Ni2GeBi (Amm2)

The starting structure is that of Pd2PbBi (Cmc21), with Pd replaced by Ni, and Pb replaced by Ge.

VASP relaxed the atoms and the lattice in PBE, with PBE PAW potentials (Ni_pv, Ge_d, Bi), a 520 eV cutoff, Gaussian smearing of 0.1 eV and 6×6×2 k-points along the computed cell's own vectors. The spins are collinear and spin–orbit coupling is left out, so no moment has an orbital part. An atom's moment is the part within a sphere round it, so the atoms' moments needn't add up to the cell's.

Computing times, on virtual CPUs of a shared server
Method | k-points | Work | Runs | Total CPU time
PBE (VASP) | 6×6×2 | 1 cell of 16 atoms, relaxed | 5 | 3.8 h
A total includes any relaxation, mostly from another method's geometry, and further runs for band edges, spin states, other properties or references, whose cells and meshes can differ.

A machine-learned potential finds that the relaxed structure, once disturbed, distorts and gains about 11 meV per atom or more. The atoms moved far, or the cell changed much in shape, as it relaxed. So its bonds may not be those of the starting structure. The PBE formation energy is against the pure elements, each relaxed by the same method, and has no fitted corrections. In a test on known compounds, such values lay typically 0.05 eV per atom from measured enthalpies, and over 0.18 in one case of ten. It doesn't show whether the crystal is stable against other compounds.

The crystal is orthorhombic, Amm2 (No. 38), with a = 3.167 Å, b = 3.547 Å, c = 12.276 Å. These and the sites are of the conventional cell, and the computed one has 16 atoms.

Element | Site | Position | Spin moment in PBE (μB)
Ni | 2b | 1/2, 0, 0.2779 | 0.00
Ni | 2a | 0, 0, 0.4444 | 0.00
Ge | 2a | 0, 0, 0.8080 | 0.00
Bi | 2b | 1/2, 0, 0.0617 | 0.00

Net spin moment of the 16-atom cell: PBE gives 0.00 μB
Formation energy: PBE gives −0.057 eV/atom
Volume: PBE gives 17.24 Å³ per atom

In PBE the state given has no atom with a moment of 0.1 μB or more, and no gap or one of under 0.1 eV. Its spins started with sizes of 1.5 μB on Ni. The crystal was first relaxed from a start with parallel spins, and two other patterns of signs were then tried at that geometry. Both ended with much the same moments as the first. An order that wasn't tried may lie lower. The relaxation kept the symmetry of the atoms and their starting spins. Any distortions of under 0.02 Å were then averaged out. The crystal started in the space group Cmc21 and ended in Amm2.